Relaxed structures: YAl

Films of YAl with (001) faces were cut to different thicknesses. Each has the bulk's composition, and bare surfaces. The in-plane lattice was held at the bulk's, and all atoms relaxed.

The (001) surface of YAl (Cmcm), 4.4 Å film, relaxed in PBEsol:
4
Lattice="6.0786 0.0243 0 -1.1506 3.5345 0 0 0 15.2045" pbc="T T F"
Al 0.154 2.005 6.515
Y 3.196 2.995 6.552
Y 1.732 0.564 8.653
Al 4.774 1.554 8.689

The (001) surface of YAl (Cmcm), 6.6 Å film, relaxed in PBEsol:
6
Lattice="6.0786 0.0243 0 -1.1506 3.5345 0 0 0 17.4089" pbc="T T F"
Al 0.118 1.993 6.483
Y 3.26 3.016 6.48
Y 1.763 0.574 8.704
Al 4.748 1.546 8.704
Al 0.118 1.993 10.926
Y 3.26 3.016 10.929

The (001) surface of YAl (Cmcm), 8.8 Å film, relaxed in PBEsol:
8
Lattice="6.0786 0.0243 0 -1.1506 3.5345 0 0 0 19.6134" pbc="T T F"
Al 0.095 1.985 6.448
Y 3.245 3.011 6.478
Y 1.719 0.56 8.65
Al 4.752 1.547 8.703
Al 0.176 2.012 10.91
Y 3.209 2.999 10.963
Y 1.683 0.548 13.136
Al 4.833 1.573 13.166

The (001) surface of YAl (Cmcm), 11.0 Å film, relaxed in PBEsol:
10
Lattice="6.0786 0.0243 0 -1.1506 3.5345 0 0 0 21.8178" pbc="T T F"
Al 0.107 1.989 6.43
Y 3.263 3.017 6.46
Y 1.724 0.561 8.647
Al 4.762 1.55 8.678
Al 0.178 2.013 10.909
Y 3.235 3.008 10.909
Al 4.762 1.55 13.14
Y 1.724 0.561 13.171
Al 0.107 1.989 15.388
Y 3.263 3.017 15.358
